Computed properties of Al4PSb2As (Pmm2)

This crystal was modelled from Al4PAs3 (Pmm2; itself made from In4PAs3 by substitution) by replacing 66.7% of the As by Sb in an ordered pattern.

Structure relaxed by PBEsol in the program VASP. Also run on that structure: the hybrid HSE06@PBE (GPAW). Relaxed separately: the machine-learned potential PET-OMAD-S.

Computing times, on virtual CPUs of a shared server
Method | k-points | One run
PBEsol (VASP) | 7×4×5 | not given
r2SCAN (VASP) | 7×4×5 | not given
HSE06@PBE (GPAW) | 4×2×3 | 59 s on 2 CPUs
PET-OMAD-S | n/a | under 1 s on 1 CPU
One run is the wall time to compute the 8-atom cell from scratch, at fixed geometry with those k-points, plus any analysis of its bands, orbitals and charges, which differs between methods.

The formation energy's elemental references include orthorhombic P.

data_Al4PSb2As
_symmetry_space_group_name_H-M 'Pmm2'
_symmetry_Int_Tables_number 25
_cell_length_a 4.148
_cell_length_b 8.296
_cell_length_c 5.874
_cell_angle_alpha 90
_cell_angle_beta 90
_cell_angle_gamma 90
loop_
_atom_site_label
_atom_site_fract_x
_atom_site_fract_y
_atom_site_fract_z
Al1 0 0.2572 0.976
Al2 0.5 0 0.5158
Al3 0.5 0.5 0.532
P1 0 0.5 0.7493
Sb1 0.5 0.254 0.25
As1 0 0 0.7508

At 0 K, PBEsol finds no imaginary vibration at the zone centre. Its PBEsol energy of mixing from Al4PAs3 and Al4PSb3 in the Pmm2 structure is +26 meV/atom.

Band gap (eV): PBEsol gives 0.56, HSE06@PBE gives 1.26
Formation energy (eV/atom): PBEsol gives −0.256, PET-OMAD-S gives −0.266
Volume per atom (Å³): PBEsol gives 25.27, PET-OMAD-S gives 25.14
Bulk modulus (GPa): PBEsol gives 64, PET-OMAD-S gives 61

In PBEsol the gap is direct; the valence edge is mainly Sb p; the conduction edge is mainly P s, Al s and As s.